Al4B4AsP5Sb2 (P1)

This crystal was derived from Al2B2As3Sb (Cm; itself made from AlAs by substitution) by replacing 83.3% of the As by P in an ordered pattern.

PBEsol: plane-wave DFT (VASP), gave the structure
SevenNet-0: machine-learned potential, relaxed for itself

Computing times, on virtual CPUs of a shared server
Method | k-points | One run
PBEsol (VASP) | 5×5×5 | 3.3 min on 8 CPUs
SevenNet-0 | n/a | under 1 s on 1 CPU
One run is the wall time to compute the 16-atom cell from scratch, at fixed geometry with those k-points, plus any analysis of its bands, orbitals and charges, which differs between methods.

The density of states is a broadened average over interpolated bands, and can be 20% or more from the value at the Fermi level itself. The formation energy's elemental references include orthorhombic P.

The crystal is triclinic, P1 (No. 1), with a = 6.397 Å, b = 6.979 Å, c = 7.442 Å, α = 118.0°, β = 91.2°, γ = 105.9°. Its sites are B (0.982, 0.994, 0.999), (0.996, 0.502, 0.005), (0.544, 0.527, 0.766), (0.544, 0.010, 0.765); Al (0.971, 0.473, 0.462), (0.976, 0.976, 0.464), (0.480, 0.494, 0.250), (0.487, 0.994, 0.242); P (0.089, 0.344, 0.147), (0.092, 0.849, 0.147), (0.655, 0.875, 0.922), (0.599, 0.388, 0.477), (0.600, 0.888, 0.476); As (0.654, 0.378, 0.928); Sb (0.168, 0.407, 0.726), (0.166, 0.902, 0.724).

Property | PBEsol | SevenNet-0
Formation energy (eV/atom) | −0.070 | −0.130
Volume per atom (Å³) | 17.37 | 17.85
Bulk modulus (GPa) | n/a | 88
Density of states within 0.4 eV of E_F (states/eV per atom) | 0.17 | n/a

It has no band gap in PBEsol.

At 0 K, SevenNet-0 finds no imaginary vibration in a supercell of 32 atoms.